Relaxed structures: FeCo2NiSe6

In FeCo2NiSe6, one Co atom in 6 (site 2 of 2) was replaced by Mg, Mn or Pt. All runs used one cell of 30 atoms, in which the atoms and the lattice relaxed.

Mg substituting for Co (site 2 of 2) in FeCo2NiSe6 (R3), 1 in 6, spin-polarized, relaxed in r2SCAN (doubtful):
30
Lattice="3.1007 -5.3707 0 3.1007 5.3707 0 0 0 16.0805" pbc="T T T"
Se 4.081 -3.5 0.924
Se 1.13 -1.785 0.924
Se 4.091 -0.086 0.924
Co 3.101 1.79 2.034
Fe 3.101 -1.79 2.485
Se 2.293 0.188 3.627
Se 4.892 1.892 3.627
Se 2.117 3.291 3.627
Mg 0 0 4.807
Ni 3.101 1.79 5.382
Se 4.063 -3.575 6.578
Se 1.074 -1.731 6.578
Se 4.165 -0.064 6.578
Co 3.101 -1.79 7.811
Fe 0 0 7.918
Se 2.137 -3.463 9.276
Se 5.031 -1.788 9.276
Se 2.134 -0.119 9.276
Co 3.101 1.79 10.355
Ni 3.101 -1.79 10.769
Se 4.082 0.132 11.845
Se 1.174 1.77 11.845
Se 4.047 3.469 11.845
Co 0 0 12.923
Fe 3.101 1.79 13.327
Se 2.162 -3.683 14.417
Se 5.209 -1.657 14.417
Se 1.932 -0.031 14.417
Co 3.101 -1.79 15.552
Ni 0 0 15.882

Mg substituting for Co (site 2 of 2) in FeCo2NiSe6 (R3), 1 in 6, spin-polarized, relaxed in PBEsol:
30
Lattice="3.0442 -5.2727 0 3.0442 5.2727 0 0 0 15.5013" pbc="T T T"
Se 3.999 -3.424 0.927
Se 1.124 -1.752 0.927
Se 4.009 -0.097 0.927
Co 3.044 1.758 1.935
Fe 3.044 -1.758 2.293
Se 2.328 0.152 3.502
Se 4.793 1.94 3.502
Se 2.012 3.181 3.502
Mg 0 0 4.531
Ni 3.044 1.758 5.298
Se 3.939 -3.572 6.376
Se 1.026 -1.626 6.376
Se 4.168 -0.076 6.376
Co 3.044 -1.758 7.606
Fe 0 0 7.898
Se 2.075 -3.467 8.859
Se 5.009 -1.742 8.859
Se 2.048 -0.063 8.859
Co 3.044 1.758 9.858
Ni 3.044 -1.758 10.328
Se 4.009 0.149 11.391
Se 1.169 1.726 11.391
Se 3.955 3.397 11.391
Co 0 0 12.439
Fe 3.044 1.758 12.891
Se 1.92 0.009 13.892
Se 5.12 1.659 13.892
Se 2.092 3.605 13.892
Co 3.044 -1.758 14.985
Ni 0 0 15.361

Mn substituting for Co (site 2 of 2) in FeCo2NiSe6 (R3), 1 in 6, spin-polarized, relaxed in r2SCAN:
30
Lattice="3.0836 -5.3409 0 3.0836 5.3409 0 0 0 15.8682" pbc="T T T"
Se 4.055 -3.446 0.981
Se 1.155 -1.789 0.981
Se 4.04 -0.106 0.981
Co 3.084 1.78 2.069
Fe 3.084 -1.78 2.427
Se 2.206 0.149 3.625
Se 4.935 1.836 3.625
Se 2.11 3.356 3.625
Mn 0 0 4.804
Ni 3.084 1.78 5.297
Se 4.028 -3.626 6.46
Se 1.013 -1.675 6.46
Se 4.21 -0.04 6.46
Co 3.084 -1.78 7.603
Fe 0 0 7.926
Se 2.109 -3.453 9.064
Se 5.019 -1.788 9.064
Se 2.122 -0.1 9.064
Co 3.084 1.78 10.173
Ni 3.084 -1.78 10.557
Se 4.063 0.119 11.662
Se 1.155 1.762 11.662
Se 4.032 3.459 11.662
Co 0 0 12.741
Fe 3.084 1.78 13.124
Se 2.14 -3.671 14.251
Se 5.192 -1.652 14.251
Se 1.918 -0.018 14.251
Co 3.084 -1.78 15.36
Ni 0 0 15.74

Mn substituting for Co (site 2 of 2) in FeCo2NiSe6 (R3), 1 in 6, spin-polarized, relaxed in PBEsol:
30
Lattice="3.0157 -5.2234 0 3.0157 5.2234 0 0 0 15.4427" pbc="T T T"
Se 3.963 -3.318 1.015
Se 1.177 -1.773 1.015
Se 3.908 -0.132 1.015
Co 3.016 1.741 2.084
Fe 3.016 -1.741 2.56
Se 2.085 0.101 3.563
Se 4.902 1.755 3.563
Se 2.061 3.367 3.563
Mn 0 0 4.753
Ni 3.016 1.741 5.131
Se 3.953 -3.547 6.209
Se 0.983 -1.65 6.209
Se 4.111 -0.027 6.209
Co 3.016 -1.741 7.29
Fe 0 0 7.641
Se 2.09 -3.389 8.751
Se 4.906 -1.719 8.751
Se 2.051 -0.115 8.751
Co 3.016 1.741 9.76
Ni 3.016 -1.741 10.304
Se 3.952 0.169 11.333
Se 1.186 1.716 11.333
Se 3.909 3.338 11.333
Co 0 0 12.363
Fe 3.016 1.741 12.915
Se 1.872 0.005 13.872
Se 5.091 1.619 13.872
Se 2.084 3.6 13.872
Co 3.016 -1.741 14.889
Ni 0 0 15.438

Mn substituting for Co (site 2 of 2) in FeCo2NiSe6 (R3), 1 in 6, spin-polarized, relaxed in HSE06:
30
Lattice="3.11 -5.3867 0 3.11 5.3867 0 0 0 15.795" pbc="T T T"
Se 4.077 -3.448 0.973
Se 1.196 -1.807 0.973
Se 4.057 -0.132 0.973
Co 3.11 1.796 2.042
Fe 3.11 -1.796 2.441
Se 2.23 0.16 3.575
Se 4.966 1.851 3.575
Se 2.134 3.376 3.575
Mn 0 0 4.749
Ni 3.11 1.796 5.284
Se 4.047 -3.667 6.459
Se 1.021 -1.671 6.459
Se 4.263 -0.048 6.459
Co 3.11 -1.796 7.576
Fe 0 0 7.896
Se 2.117 -3.483 9.018
Se 5.068 -1.812 9.018
Se 2.145 -0.092 9.018
Co 3.11 1.796 10.13
Ni 3.11 -1.796 10.548
Se 4.097 0.142 11.627
Se 1.185 1.768 11.627
Se 4.049 3.477 11.627
Co 0 0 12.687
Fe 3.11 1.796 13.075
Se 2.15 -3.696 14.162
Se 5.236 -1.677 14.162
Se 1.944 -0.014 14.162
Co 3.11 -1.796 15.263
Ni 0 0 15.683

Pt substituting for Co (site 2 of 2) in FeCo2NiSe6 (R3), 1 in 6, relaxed in r2SCAN:
30
Lattice="3.0284 -5.2453 0 3.0284 5.2453 0 0 0 16.0592" pbc="T T T"
Se 3.955 -3.334 1.016
Se 1.192 -1.758 1.016
Se 3.938 -0.154 1.016
Co 3.028 1.748 2.083
Fe 3.028 -1.748 2.626
Se 2.207 0.146 3.667
Se 4.827 1.839 3.667
Se 2.051 3.261 3.667
Pt 0 0 4.808
Ni 3.028 1.748 5.356
Se 4.185 0.006 6.527
Se 0.941 1.618 6.527
Se 3.959 3.621 6.527
Co 3.028 -1.748 7.589
Fe 0 0 8.124
Se 2.099 -3.363 9.132
Se 4.891 -1.746 9.132
Se 2.095 -0.137 9.132
Co 3.028 1.748 10.219
Ni 3.028 -1.748 10.709
Se 3.962 0.168 11.795
Se 1.193 1.73 11.795
Se 3.93 3.347 11.795
Co 0 0 12.868
Fe 3.028 1.748 13.417
Se 1.866 0.002 14.409
Se 5.122 1.615 14.409
Se 2.097 3.628 14.409
Co 3.028 -1.748 15.496
Ni 0 0 15.979

Pt substituting for Co (site 2 of 2) in FeCo2NiSe6 (R3), 1 in 6, relaxed in PBEsol:
30
Lattice="3.0115 -5.216 0 3.0115 5.216 0 0 0 15.6838" pbc="T T T"
Se 3.939 -3.314 0.978
Se 1.183 -1.754 0.978
Se 3.912 -0.147 0.978
Co 3.011 1.739 1.993
Fe 3.011 -1.739 2.543
Se 2.217 0.146 3.572
Se 4.788 1.847 3.572
Se 2.029 3.223 3.572
Pt 0 0 4.661
Ni 3.011 1.739 5.287
Se 3.939 -3.603 6.392
Se 0.933 -1.61 6.392
Se 4.162 -0.003 6.392
Co 3.011 -1.739 7.421
Fe 0 0 7.96
Se 2.084 -3.358 8.93
Se 4.878 -1.732 8.93
Se 2.072 -0.126 8.93
Co 3.011 1.739 9.952
Ni 3.011 -1.739 10.503
Se 3.95 0.169 11.524
Se 1.183 1.71 11.524
Se 3.901 3.336 11.524
Co 0 0 12.562
Fe 3.011 1.739 13.107
Se 1.873 0.005 14.068
Se 5.082 1.619 14.068
Se 2.08 3.592 14.068
Co 3.011 -1.739 15.087
Ni 0 0 15.627

Pt substituting for Co (site 2 of 2) in FeCo2NiSe6 (R3), 1 in 6, relaxed in HSE06:
30
Lattice="3.0275 -5.2437 0 3.0275 5.2437 0 0 0 15.9912" pbc="T T T"
Se 3.943 -3.333 1.015
Se 1.197 -1.748 1.015
Se 3.942 -0.162 1.015
Co 3.027 1.748 2.083
Fe 3.027 -1.748 2.613
Se 2.192 0.169 3.666
Se 4.812 1.814 3.666
Se 2.078 3.26 3.666
Pt 0 0 4.808
Ni 3.027 1.748 5.297
Se 4.188 0.021 6.491
Se 0.952 1.606 6.491
Se 3.942 3.616 6.491
Co 3.027 -1.748 7.55
Fe 0 0 8.074
Se 2.1 -3.327 9.092
Se 4.859 -1.762 9.092
Se 2.124 -0.155 9.092
Co 3.027 1.748 10.191
Ni 3.027 -1.748 10.636
Se 3.944 0.167 11.739
Se 1.2 1.745 11.739
Se 3.939 3.332 11.739
Co 0 0 12.82
Fe 3.027 1.748 13.35
Se 2.122 -3.652 14.357
Se 5.129 -1.58 14.357
Se 1.831 -0.012 14.357
Co 3.027 -1.748 15.458
Ni 0 0 15.899
